YGe2NbO8 (I-4)

YGe2NbO8 was derived from YSi2NbO8 (I-4; itself made from HfGeO4 by substitution) by replacing Si by Ge.

We optimised the atoms and lattice with plane-wave PBEsol in GPAW, keeping the symmetry. We then ran the hybrid HSE06@PBE (GPAW) on the result. For comparison we relaxed it with the machine-learned potential MACE-MPA-0.

Computing times, on virtual CPUs of a shared server
Method | k-points | One run
PBEsol (GPAW) | 6×6×6 | 3.2 min on 4 CPUs
r2SCAN (VASP) | 6×6×6 | not given
HSE06@PBE (GPAW) | 4×4×4 | 7.9 min on 6 CPUs
MACE-MPA-0 | n/a | under 1 s on 1 CPU
One run is the wall time to compute the 12-atom cell from scratch, at fixed geometry with those k-points, plus any analysis of its bands, orbitals and charges, which differs between methods.

In PBEsol, the conduction edge lies off the points of symmetry and was only roughly located, which at times puts the electron mass 10% or more off.

Property | Method and value
Band gap (eV) | PBEsol gives 2.86, HSE06@PBE gives 4.93
Formation energy (eV/atom) | PBEsol gives −2.430, MACE-MPA-0 gives −2.450
Volume per atom (Å³) | PBEsol gives 10.55, MACE-MPA-0 gives 11.03
Bulk modulus (GPa) | MACE-MPA-0 gives 184
Harmonic-mean electron mass (m_e) | PBEsol gives 1.650
Shear modulus (GPa) | MACE-MPA-0 gives 70

In PBEsol the gap is indirect; the valence edge is mainly O p; the conduction edge is mainly Nb d. In VASP, PBEsol gives a harmonic-mean electron mass of 1.919 m_e. r2SCAN in the program VASP disagrees on the harmonic-mean electron mass, giving 2.224 m_e. LDA in the program VASP disagrees on the harmonic-mean electron mass, giving 2.102 m_e.

At 0 K, local-orbital PBE in the program CP2K finds no imaginary vibration at the zone centre.

The crystal is tetragonal (I-4). Its primitive cell in fractional coordinates:
a, b, c = 4.868, 4.868, 6.353 Å; α, β, γ = 112.53°, 112.53°, 90°
O 0.135 0.5518 0.649
O 0.8258 0.2532 0.1797
O 0.3538 0.9265 0.1797
O 0.514 0.0972 0.649
O 0.7468 0.6462 0.8203
O 0.9028 0.865 0.351
O 0.4482 0.486 0.351
O 0.0735 0.1742 0.8203
Ge 0 0 0
Ge 0.25 0.75 0.5
Y 0.5 0.5 0
Nb 0.75 0.25 0.5